Relaxed structures: In5GaAs2Sb4

In In5GaAs2Sb4, one Sb atom in 8 (site 4 of 4) was replaced by P, Ge or Sn. All runs used one cell of 24 atoms, in which the atoms and the lattice relaxed.

In5GaAs2Sb4 (Pm), relaxed in r2SCAN:
{"group": "Pm", "cell": {"a": 7.125, "b": 4.089, "c": 10.589, "beta": 90.37}, "sites": [["As", "1a", 0.3403, 0, 0.1577], ["As", "1b", 0.8264, 0.5, 0.1585], ["Ga", "1b", 0.4975, 0.5, 0.0277], ["In", "1a", 0.0021, 0, 0.0156], ["In", "1a", 0.3366, 0, 0.6614], ["In", "1a", 0.6698, 0, 0.3086], ["In", "1b", 0.1652, 0.5, 0.3123], ["In", "1b", 0.8298, 0.5, 0.6777], ["Sb", "1a", 0.651, 0, 0.8518], ["Sb", "1a", 0.9945, 0, 0.4979], ["Sb", "1b", 0.1803, 0.5, 0.8396], ["Sb", "1b", 0.5065, 0.5, 0.4914]]}

In5GaAs2Sb4 (Pm), relaxed in PBEsol:
{"group": "Pm", "cell": {"a": 6.997, "b": 4.051, "c": 10.597, "beta": 91.0}, "sites": [["As", "1a", 0.3278, 0, 0.1667], ["As", "1b", 0.8343, 0.5, 0.1474], ["Ga", "1b", 0.4843, 0.5, 0.0427], ["In", "1a", 0.0116, 0, 0.0022], ["In", "1a", 0.3476, 0, 0.6447], ["In", "1a", 0.6818, 0, 0.2959], ["In", "1b", 0.1546, 0.5, 0.3237], ["In", "1b", 0.8212, 0.5, 0.6941], ["Sb", "1a", 0.6304, 0, 0.8619], ["Sb", "1a", 0.9777, 0, 0.5089], ["Sb", "1b", 0.2025, 0.5, 0.8313], ["Sb", "1b", 0.5262, 0.5, 0.4806]]}

In5GaAs2Sb4 (Pm), relaxed in HSE06:
{"group": "Pm", "cell": {"a": 7.063, "b": 4.069, "c": 10.657, "beta": 90.92}, "sites": [["As", "1a", 0.331, 0, 0.164], ["As", "1b", 0.8317, 0.5, 0.1508], ["Ga", "1b", 0.4867, 0.5, 0.0405], ["In", "1a", 0.0091, 0, 0.0059], ["In", "1a", 0.345, 0, 0.6481], ["In", "1a", 0.6793, 0, 0.2991], ["In", "1b", 0.157, 0.5, 0.3217], ["In", "1b", 0.8236, 0.5, 0.6897], ["Sb", "1a", 0.637, 0, 0.858], ["Sb", "1a", 0.9819, 0, 0.5072], ["Sb", "1b", 0.1974, 0.5, 0.8322], ["Sb", "1b", 0.5202, 0.5, 0.4828]]}

P substituting for Sb (site 4 of 4) in In5GaAs2Sb4 (Pm), 1 in 8, relaxed in r2SCAN:
24
Lattice="0 -8.1444 0 7.1046 -4.0722 0.0195 0.0249 4.0722 10.4251" pbc="T T T"
Ga 3.639 -6.108 0.232
In 0.003 -3.972 0.193
In 0.003 -0.1 0.193
Ga 3.484 -2.036 0.386
As 1.287 -6.108 1.605
As 4.687 -8.12 1.679
As 4.687 -4.096 1.679
As 1.257 -2.036 1.745
In 5.96 -10.18 3.233
In 2.418 -8.019 3.349
In 2.418 -4.198 3.349
In 5.74 -6.108 3.427
P 3.517 -6.108 5.125
Sb 3.523 -2.036 5.136
Sb 0.041 -4.055 5.186
Sb 0.041 -0.017 5.186
In 4.648 -7.987 6.76
In 4.648 -4.23 6.76
In 1.366 -6.108 6.881
In 1.226 -2.036 7.117
Sb 5.81 -2.036 8.69
Sb 5.844 -6.108 8.83
Sb 2.524 -4.12 8.854
Sb 2.524 0.048 8.854

P substituting for Sb (site 4 of 4) in In5GaAs2Sb4 (Pm), 1 in 8, relaxed in PBEsol:
24
Lattice="0 -8.0569 0 6.995 -4.0285 0.0471 0.065 4.0285 10.4257" pbc="T T T"
In 6.956 -7.942 0.123
In 6.956 -4.143 0.123
Ga 3.658 -6.043 0.373
Ga 3.499 -2.014 0.532
As 1.243 -6.043 1.504
As 1.18 -2.014 1.71
As 4.693 -8.047 1.762
As 4.693 -4.038 1.762
In 2.325 -7.923 3.26
In 2.325 -4.163 3.26
In 5.956 -10.071 3.357
In 5.718 -6.043 3.506
P 3.393 -6.043 5.049
Sb 3.385 -2.014 5.067
Sb 0.127 -3.986 5.279
Sb 0.127 -0.043 5.279
In 4.532 -7.89 6.646
In 4.532 -4.195 6.646
In 1.396 -6.043 7.001
In 1.286 -2.014 7.263
Sb 5.635 -2.014 8.614
Sb 5.669 -6.043 8.8
Sb 2.652 -4.082 8.954
Sb 2.652 0.054 8.954

Ge substituting for Sb (site 4 of 4) in In5GaAs2Sb4 (Pm), 1 in 8, relaxed in r2SCAN:
24
Lattice="0 -8.1195 0 7.0754 -4.0598 0.0174 0.0192 4.0598 10.576" pbc="T T T"
In 7.06 -8.06 0.189
In 7.06 -4.12 0.189
Ga 3.571 -6.09 0.284
Ga 3.502 -2.03 0.366
As 1.219 -6.09 1.644
As 4.671 -8.115 1.678
As 4.671 -4.065 1.678
As 1.225 -2.03 1.751
In 5.927 -10.149 3.309
In 2.374 -8.041 3.314
In 2.374 -4.139 3.314
In 5.826 -6.09 3.388
Ge 3.485 -6.09 5.193
Sb 3.496 -2.03 5.206
Sb 0.061 -4.054 5.274
Sb 0.061 -0.006 5.274
In 4.659 -8.024 6.938
In 4.659 -4.155 6.938
In 1.311 -6.09 7.099
In 1.219 -2.03 7.199
Sb 5.83 -2.03 8.781
Sb 5.82 -6.09 8.916
Sb 2.508 -4.072 9.025
Sb 2.508 0.012 9.025

Ge substituting for Sb (site 4 of 4) in In5GaAs2Sb4 (Pm), 1 in 8, relaxed in PBEsol:
24
Lattice="0 -8.0231 0 6.9216 -4.0116 0.0817 0.1146 4.0116 10.6425" pbc="T T T"
In 6.846 -7.95 0.082
In 6.846 -4.084 0.082
Ga 3.607 -6.017 0.511
Ga 3.545 -2.006 0.605
As 1.139 -6.017 1.509
As 1.143 -2.006 1.665
As 4.691 -8.018 1.852
As 4.691 -4.017 1.852
In 2.242 -7.938 3.191
In 2.242 -4.097 3.191
In 5.911 -10.029 3.531
In 5.806 -6.017 3.606
Ge 3.253 -6.017 5.097
Sb 3.284 -2.006 5.146
Sb 0.253 -4.003 5.45
Sb 0.253 -0.009 5.45
In 4.517 -7.905 6.792
In 4.517 -4.13 6.792
In 1.425 -6.017 7.348
In 1.327 -2.006 7.477
Sb 5.612 -2.006 8.786
Sb 5.577 -6.017 8.942
Sb 2.738 -4.023 9.225
Sb 2.738 0.011 9.225

Ge substituting for Sb (site 4 of 4) in In5GaAs2Sb4 (Pm), 1 in 8, relaxed in HSE06:
24
Lattice="0 -8.0718 0 6.9731 -4.0359 0.0703 0.0976 4.0359 10.7146" pbc="T T T"
In 6.906 -8.009 0.11
In 6.906 -4.098 0.11
Ga 3.607 -6.054 0.496
Ga 3.561 -2.018 0.572
As 1.153 -6.054 1.56
As 1.169 -2.018 1.682
As 4.697 -8.07 1.831
As 4.697 -4.038 1.831
In 2.264 -7.997 3.231
In 2.264 -4.111 3.231
In 5.931 -10.09 3.525
In 5.84 -6.054 3.592
Ge 3.303 -6.054 5.146
Sb 3.341 -2.018 5.195
Sb 0.23 -4.035 5.473
Sb 0.23 -0.001 5.473
In 4.562 -7.964 6.871
In 4.562 -4.144 6.871
In 1.403 -6.054 7.371
In 1.313 -2.018 7.477
Sb 5.669 -2.018 8.86
Sb 5.642 -6.054 8.988
Sb 2.701 -4.042 9.246
Sb 2.701 0.006 9.246

Sn substituting for Sb (site 4 of 4) in In5GaAs2Sb4 (Pm), 1 in 8, relaxed in r2SCAN:
24
Lattice="0 -8.1651 0 7.0937 -4.0826 0.01 0.0074 4.0826 10.676" pbc="T T T"
In 7.07 -8.187 0.17
In 7.07 -4.061 0.17
Ga 3.526 -6.124 0.334
Ga 3.578 -2.041 0.262
As 4.681 -8.184 1.675
As 1.205 -6.124 1.714
As 4.681 -4.063 1.675
As 1.227 -2.041 1.68
In 2.336 -8.192 3.257
In 5.954 -6.124 3.298
In 2.336 -4.056 3.257
In 5.916 -10.206 3.352
Sn 3.487 -6.124 5.246
Sb 0.057 -4.094 5.32
Sb 3.51 -2.041 5.265
Sb 0.057 0.011 5.32
In 4.728 -4.059 7.119
In 4.728 -0.024 7.119
In 1.207 -2.041 7.22
In 1.205 2.041 7.29
Sb 5.841 -6.124 8.944
Sb 5.844 -2.041 8.971
Sb 2.477 -4.05 9.11
Sb 2.477 -0.032 9.11

Sn substituting for Sb (site 4 of 4) in In5GaAs2Sb4 (Pm), 1 in 8, relaxed in PBEsol:
24
Lattice="0 -8.0605 0 6.9291 -4.0303 0.0594 0.0815 4.0303 10.7605" pbc="T T T"
Ga 3.562 -6.045 0.55
Ga 3.581 -2.015 0.497
As 1.11 -6.045 1.603
As 1.143 -2.015 1.563
As 4.69 -8.07 1.837
As 4.69 -4.02 1.837
In 2.217 -8.081 3.136
In 2.217 -4.01 3.136
In 5.882 -10.076 3.548
In 5.916 -6.045 3.534
Sn 3.181 -6.045 5.188
Sb 3.302 -2.015 5.191
Sb 0.266 -4.068 5.481
Sb 0.266 0.038 5.481
In 4.581 -8.063 6.972
In 4.581 -4.028 6.972
In 1.288 -2.015 7.483
In 1.314 2.015 7.592
Sb 5.581 -6.045 8.972
Sb 5.584 -2.015 8.982
Sb 2.664 -3.982 9.325
Sb 2.664 -0.048 9.325
In 6.924 -4.049 10.816
In 6.924 0.019 10.816

Sn substituting for Sb (site 4 of 4) in In5GaAs2Sb4 (Pm), 1 in 8, relaxed in HSE06:
24
Lattice="0 -8.1104 0 7.0006 -4.0552 0.0458 0.0609 4.0552 10.8179" pbc="T T T"
In 6.925 -8.147 0.076
In 6.925 -4.018 0.076
Ga 3.595 -2.028 0.44
Ga 3.566 -6.083 0.527
As 1.177 -2.028 1.582
As 1.131 -6.083 1.66
As 4.704 -8.126 1.803
As 4.704 -4.039 1.803
In 2.247 -8.148 3.169
In 2.247 -4.017 3.169
In 5.921 -10.138 3.523
In 5.969 -6.083 3.508
Sb 3.399 -2.028 5.226
Sn 3.171 -6.083 5.269
Sb 0.243 -4.122 5.49
Sb 0.243 0.067 5.49
In 4.64 -8.132 7.062
In 4.64 -4.034 7.062
In 1.281 -2.028 7.433
In 1.289 2.028 7.659
Sb 5.688 -6.083 8.98
Sb 5.674 -2.028 9.044
Sb 2.618 -3.975 9.34
Sb 2.618 -0.08 9.34
